Crystal record: InSbSe2 (I4/mcm)

This crystal was derived from InGaSe2 (I4/mcm) by replacing Ga by Sb.

Method
The geometry is from LDA (VASP, 450 eV cutoff) under symmetry constraints. Values from the machine-learned potential PET-OMAD-S follow a separate relaxation.

Computing times, on virtual CPUs of a shared server
Method | k-points | One run
LDA (VASP) | 8×8×8 | 3.5 min on 1 CPU
PET-OMAD-S | n/a | under 1 s on 1 CPU
One run is the wall time to compute the 8-atom cell from scratch, at fixed geometry with those k-points, plus any analysis of its bands, orbitals and charges, which differs between methods.

The cell's proportions changed by 23% as it relaxed. A machine-learned potential finds that this structure, once disturbed, distorts and gains at least 122 meV per atom. The density of states is a broadened average over interpolated bands, and can be 20% or more from the value at the Fermi level itself. The orbitals' densities at the program's own Fermi level add up to more than the LDA density of states. Two such values in three are over 10% too low, and some by half.

Structure
The crystal is tetragonal, I4/mcm (No. 140), with a = 7.404 Å, c = 7.258 Å. Its sites are Sb 4b (0, 1/2, 1/4); Se 8h (0.201, 0.299, 0); In 4a (0, 0, 1/4).

Stability
At 0 K, PET-OMAD-S finds it unstable, with imaginary vibration at the zone centre (down to 37i cm⁻¹).

Properties
Formation energy (eV/atom): LDA gives −0.095, PET-OMAD-S gives −0.099
Volume per atom (Å³): LDA gives 24.87, PET-OMAD-S gives 26.44
Density of states at E_F (states/eV per atom): LDA gives 0.20

It has no band gap in LDA.